Relaxed structures: W2Re2S5Te3

Biaxial strain was applied to W2Re2S5Te3 in the (0001) plane. Positive strain is tensile. The atoms and the rest of the lattice relaxed, so that the only stress is the imposed one.

W2Re2S5Te3 (P3m1), unstable to distortion according to a learned potential, relaxed in rev-vdW-DF2 (VASP):
{"group": "P3m1", "cell": {"a": 3.237, "c": 26.442}, "sites": [["Re", "1b", "1/3", "2/3", 0.6216], ["Re", "1c", "2/3", "1/3", 0.3716], ["S", "1b", "1/3", "2/3", 0.8242], ["S", "1b", "1/3", "2/3", 0.9419], ["S", "1c", "2/3", "1/3", 0.0569], ["S", "1c", "2/3", "1/3", 0.1746], ["S", "1c", "2/3", "1/3", 0.5667], ["Te", "1b", "1/3", "2/3", 0.2969], ["Te", "1b", "1/3", "2/3", 0.4463], ["Te", "1c", "2/3", "1/3", 0.7007], ["W", "1b", "1/3", "2/3", 0.1157], ["W", "1c", "2/3", "1/3", 0.8831]]}

W2Re2S5Te3 (P3m1), unstable to distortion according to a learned potential, relaxed in SCAN+rVV10 (VASP):
{"group": "P3m1", "cell": {"a": 3.214, "c": 26.659}, "sites": [["Re", "1b", "1/3", "2/3", 0.6217], ["Re", "1c", "2/3", "1/3", 0.3714], ["S", "1b", "1/3", "2/3", 0.8255], ["S", "1b", "1/3", "2/3", 0.9413], ["S", "1c", "2/3", "1/3", 0.0577], ["S", "1c", "2/3", "1/3", 0.1734], ["S", "1c", "2/3", "1/3", 0.5681], ["Te", "1b", "1/3", "2/3", 0.2985], ["Te", "1b", "1/3", "2/3", 0.4443], ["Te", "1c", "2/3", "1/3", 0.699], ["W", "1b", "1/3", "2/3", 0.1155], ["W", "1c", "2/3", "1/3", 0.8834]]}

W2Re2S5Te3 (P3m1), -2% biaxial strain in the (0001) plane, relaxed in r2SCAN+D3(BJ) (VASP):
{"group": "P3m1", "cell": {"a": 3.17, "c": 26.731}, "sites": [["Re", "1b", "1/3", "2/3", 0.6218], ["Re", "1c", "2/3", "1/3", 0.371], ["S", "1b", "1/3", "2/3", 0.8252], ["S", "1b", "1/3", "2/3", 0.9421], ["S", "1c", "2/3", "1/3", 0.0571], ["S", "1c", "2/3", "1/3", 0.174], ["S", "1c", "2/3", "1/3", 0.567], ["Te", "1b", "1/3", "2/3", 0.2969], ["Te", "1b", "1/3", "2/3", 0.445], ["Te", "1c", "2/3", "1/3", 0.7007], ["W", "1b", "1/3", "2/3", 0.1155], ["W", "1c", "2/3", "1/3", 0.8837]]}

W2Re2S5Te3 (P3m1), -2% biaxial strain in the (0001) plane, relaxed in rev-vdW-DF2 (VASP):
{"group": "P3m1", "cell": {"a": 3.173, "c": 26.762}, "sites": [["Re", "1b", "1/3", "2/3", 0.6218], ["Re", "1c", "2/3", "1/3", 0.3709], ["S", "1b", "1/3", "2/3", 0.8247], ["S", "1b", "1/3", "2/3", 0.9427], ["S", "1c", "2/3", "1/3", 0.0566], ["S", "1c", "2/3", "1/3", 0.1745], ["S", "1c", "2/3", "1/3", 0.5662], ["Te", "1b", "1/3", "2/3", 0.2959], ["Te", "1b", "1/3", "2/3", 0.4458], ["Te", "1c", "2/3", "1/3", 0.7017], ["W", "1b", "1/3", "2/3", 0.1155], ["W", "1c", "2/3", "1/3", 0.8838]]}

W2Re2S5Te3 (P3m1), -2% biaxial strain in the (0001) plane, relaxed in SCAN+rVV10 (VASP):
{"group": "P3m1", "cell": {"a": 3.149, "c": 26.972}, "sites": [["Re", "1b", "1/3", "2/3", 0.622], ["Re", "1c", "2/3", "1/3", 0.3706], ["S", "1b", "1/3", "2/3", 0.8257], ["S", "1b", "1/3", "2/3", 0.9418], ["S", "1c", "2/3", "1/3", 0.0576], ["S", "1c", "2/3", "1/3", 0.1738], ["S", "1c", "2/3", "1/3", 0.5677], ["Te", "1b", "1/3", "2/3", 0.2974], ["Te", "1b", "1/3", "2/3", 0.4437], ["Te", "1c", "2/3", "1/3", 0.7002], ["W", "1b", "1/3", "2/3", 0.1157], ["W", "1c", "2/3", "1/3", 0.8838]]}

W2Re2S5Te3 (P3m1), -1% biaxial strain in the (0001) plane, relaxed in r2SCAN+D3(BJ) (VASP):
{"group": "P3m1", "cell": {"a": 3.202, "c": 26.581}, "sites": [["Re", "1b", "1/3", "2/3", 0.6216], ["Re", "1c", "2/3", "1/3", 0.3714], ["S", "1b", "1/3", "2/3", 0.825], ["S", "1b", "1/3", "2/3", 0.9417], ["S", "1c", "2/3", "1/3", 0.0573], ["S", "1c", "2/3", "1/3", 0.174], ["S", "1c", "2/3", "1/3", 0.5672], ["Te", "1b", "1/3", "2/3", 0.2975], ["Te", "1b", "1/3", "2/3", 0.4453], ["Te", "1c", "2/3", "1/3", 0.7001], ["W", "1b", "1/3", "2/3", 0.1156], ["W", "1c", "2/3", "1/3", 0.8834]]}

W2Re2S5Te3 (P3m1), -1% biaxial strain in the (0001) plane, relaxed in rev-vdW-DF2 (VASP):
{"group": "P3m1", "cell": {"a": 3.205, "c": 26.603}, "sites": [["Re", "1b", "1/3", "2/3", 0.6216], ["Re", "1c", "2/3", "1/3", 0.3713], ["S", "1b", "1/3", "2/3", 0.8245], ["S", "1b", "1/3", "2/3", 0.9423], ["S", "1c", "2/3", "1/3", 0.0567], ["S", "1c", "2/3", "1/3", 0.1745], ["S", "1c", "2/3", "1/3", 0.5664], ["Te", "1b", "1/3", "2/3", 0.2964], ["Te", "1b", "1/3", "2/3", 0.4461], ["Te", "1c", "2/3", "1/3", 0.7012], ["W", "1b", "1/3", "2/3", 0.1156], ["W", "1c", "2/3", "1/3", 0.8835]]}

W2Re2S5Te3 (P3m1), -1% biaxial strain in the (0001) plane, relaxed in SCAN+rVV10 (VASP):
{"group": "P3m1", "cell": {"a": 3.182, "c": 26.813}, "sites": [["Re", "1b", "1/3", "2/3", 0.6217], ["Re", "1c", "2/3", "1/3", 0.3708], ["S", "1b", "1/3", "2/3", 0.8257], ["S", "1b", "1/3", "2/3", 0.9417], ["S", "1c", "2/3", "1/3", 0.0579], ["S", "1c", "2/3", "1/3", 0.1739], ["S", "1c", "2/3", "1/3", 0.5677], ["Te", "1b", "1/3", "2/3", 0.2977], ["Te", "1b", "1/3", "2/3", 0.4438], ["Te", "1c", "2/3", "1/3", 0.6995], ["W", "1b", "1/3", "2/3", 0.1158], ["W", "1c", "2/3", "1/3", 0.8837]]}

W2Re2S5Te3 (P3m1), +1% biaxial strain in the (0001) plane, relaxed in r2SCAN+D3(BJ) (VASP):
{"group": "P3m1", "cell": {"a": 3.267, "c": 26.292}, "sites": [["Re", "1b", "1/3", "2/3", 0.6217], ["Re", "1c", "2/3", "1/3", 0.372], ["S", "1b", "1/3", "2/3", 0.8245], ["S", "1b", "1/3", "2/3", 0.9408], ["S", "1c", "2/3", "1/3", 0.0577], ["S", "1c", "2/3", "1/3", 0.1739], ["S", "1c", "2/3", "1/3", 0.568], ["Te", "1b", "1/3", "2/3", 0.2985], ["Te", "1b", "1/3", "2/3", 0.4454], ["Te", "1c", "2/3", "1/3", 0.699], ["W", "1b", "1/3", "2/3", 0.1158], ["W", "1c", "2/3", "1/3", 0.8827]]}

W2Re2S5Te3 (P3m1), +1% biaxial strain in the (0001) plane, relaxed in rev-vdW-DF2 (VASP):
{"group": "P3m1", "cell": {"a": 3.27, "c": 26.286}, "sites": [["Re", "1b", "1/3", "2/3", 0.6215], ["Re", "1c", "2/3", "1/3", 0.3719], ["S", "1b", "1/3", "2/3", 0.8239], ["S", "1b", "1/3", "2/3", 0.9415], ["S", "1c", "2/3", "1/3", 0.0571], ["S", "1c", "2/3", "1/3", 0.1746], ["S", "1c", "2/3", "1/3", 0.567], ["Te", "1b", "1/3", "2/3", 0.2973], ["Te", "1b", "1/3", "2/3", 0.4464], ["Te", "1c", "2/3", "1/3", 0.7002], ["W", "1b", "1/3", "2/3", 0.1158], ["W", "1c", "2/3", "1/3", 0.8828]]}

W2Re2S5Te3 (P3m1), +1% biaxial strain in the (0001) plane, relaxed in SCAN+rVV10 (VASP):
{"group": "P3m1", "cell": {"a": 3.246, "c": 26.527}, "sites": [["Re", "1b", "1/3", "2/3", 0.6215], ["Re", "1c", "2/3", "1/3", 0.3719], ["S", "1b", "1/3", "2/3", 0.8255], ["S", "1b", "1/3", "2/3", 0.9408], ["S", "1c", "2/3", "1/3", 0.0579], ["S", "1c", "2/3", "1/3", 0.1733], ["S", "1c", "2/3", "1/3", 0.5683], ["Te", "1b", "1/3", "2/3", 0.2993], ["Te", "1b", "1/3", "2/3", 0.4446], ["Te", "1c", "2/3", "1/3", 0.6982], ["W", "1b", "1/3", "2/3", 0.1156], ["W", "1c", "2/3", "1/3", 0.8831]]}

W2Re2S5Te3 (P3m1), +2% biaxial strain in the (0001) plane, relaxed in r2SCAN+D3(BJ) (VASP):
{"group": "P3m1", "cell": {"a": 3.299, "c": 26.136}, "sites": [["Re", "1b", "1/3", "2/3", 0.6218], ["Re", "1c", "2/3", "1/3", 0.3722], ["S", "1b", "1/3", "2/3", 0.8242], ["S", "1b", "1/3", "2/3", 0.9404], ["S", "1c", "2/3", "1/3", 0.0578], ["S", "1c", "2/3", "1/3", 0.1739], ["S", "1c", "2/3", "1/3", 0.5685], ["Te", "1b", "1/3", "2/3", 0.2991], ["Te", "1b", "1/3", "2/3", 0.4454], ["Te", "1c", "2/3", "1/3", 0.6985], ["W", "1b", "1/3", "2/3", 0.1159], ["W", "1c", "2/3", "1/3", 0.8823]]}

W2Re2S5Te3 (P3m1), +2% biaxial strain in the (0001) plane, relaxed in rev-vdW-DF2 (VASP):
{"group": "P3m1", "cell": {"a": 3.302, "c": 26.132}, "sites": [["Re", "1b", "1/3", "2/3", 0.6217], ["Re", "1c", "2/3", "1/3", 0.3721], ["S", "1b", "1/3", "2/3", 0.8237], ["S", "1b", "1/3", "2/3", 0.941], ["S", "1c", "2/3", "1/3", 0.0572], ["S", "1c", "2/3", "1/3", 0.1745], ["S", "1c", "2/3", "1/3", 0.5675], ["Te", "1b", "1/3", "2/3", 0.2978], ["Te", "1b", "1/3", "2/3", 0.4465], ["Te", "1c", "2/3", "1/3", 0.6998], ["W", "1b", "1/3", "2/3", 0.1158], ["W", "1c", "2/3", "1/3", 0.8824]]}

W2Re2S5Te3 (P3m1), +2% biaxial strain in the (0001) plane, relaxed in SCAN+rVV10 (VASP):
{"group": "P3m1", "cell": {"a": 3.278, "c": 26.326}, "sites": [["Re", "1b", "1/3", "2/3", 0.6214], ["Re", "1c", "2/3", "1/3", 0.3717], ["S", "1b", "1/3", "2/3", 0.8256], ["S", "1b", "1/3", "2/3", 0.941], ["S", "1c", "2/3", "1/3", 0.0581], ["S", "1c", "2/3", "1/3", 0.1735], ["S", "1c", "2/3", "1/3", 0.5684], ["Te", "1b", "1/3", "2/3", 0.2993], ["Te", "1b", "1/3", "2/3", 0.4443], ["Te", "1c", "2/3", "1/3", 0.6977], ["W", "1b", "1/3", "2/3", 0.1158], ["W", "1c", "2/3", "1/3", 0.8833]]}

W2Re2S5Te3 (P3m1), +2% biaxial strain in the (0001) plane, other dimensions held, relaxed in r2SCAN+D3(BJ) (VASP):
{"group": "P3m1", "cell": {"a": 3.299, "c": 26.434}, "sites": [["Re", "1b", "1/3", "2/3", 0.6217], ["Re", "1c", "2/3", "1/3", 0.3724], ["S", "1b", "1/3", "2/3", 0.8247], ["S", "1b", "1/3", "2/3", 0.9397], ["S", "1c", "2/3", "1/3", 0.0585], ["S", "1c", "2/3", "1/3", 0.1734], ["S", "1c", "2/3", "1/3", 0.5689], ["Te", "1b", "1/3", "2/3", 0.3], ["Te", "1b", "1/3", "2/3", 0.4448], ["Te", "1c", "2/3", "1/3", 0.6977], ["W", "1b", "1/3", "2/3", 0.1159], ["W", "1c", "2/3", "1/3", 0.8822]]}

W2Re2S5Te3 (P3m1), +2% biaxial strain in the (0001) plane, other dimensions held, relaxed in rev-vdW-DF2 (VASP):
{"group": "P3m1", "cell": {"a": 3.302, "c": 26.442}, "sites": [["Re", "1b", "1/3", "2/3", 0.6215], ["Re", "1c", "2/3", "1/3", 0.3722], ["S", "1b", "1/3", "2/3", 0.8242], ["S", "1b", "1/3", "2/3", 0.9402], ["S", "1c", "2/3", "1/3", 0.0581], ["S", "1c", "2/3", "1/3", 0.1741], ["S", "1c", "2/3", "1/3", 0.568], ["Te", "1b", "1/3", "2/3", 0.2987], ["Te", "1b", "1/3", "2/3", 0.4458], ["Te", "1c", "2/3", "1/3", 0.6989], ["W", "1b", "1/3", "2/3", 0.1161], ["W", "1c", "2/3", "1/3", 0.8822]]}

W2Re2S5Te3 (P3m1), +2% biaxial strain in the (0001) plane, other dimensions held, relaxed in SCAN+rVV10 (VASP):
{"group": "P3m1", "cell": {"a": 3.278, "c": 26.654}, "sites": [["Re", "1b", "1/3", "2/3", 0.6207], ["Re", "1c", "2/3", "1/3", 0.3719], ["S", "1b", "1/3", "2/3", 0.8252], ["S", "1b", "1/3", "2/3", 0.9392], ["S", "1c", "2/3", "1/3", 0.0606], ["S", "1c", "2/3", "1/3", 0.1745], ["S", "1c", "2/3", "1/3", 0.5683], ["Te", "1b", "1/3", "2/3", 0.3003], ["Te", "1b", "1/3", "2/3", 0.4436], ["Te", "1c", "2/3", "1/3", 0.6961], ["W", "1b", "1/3", "2/3", 0.1175], ["W", "1c", "2/3", "1/3", 0.8822]]}
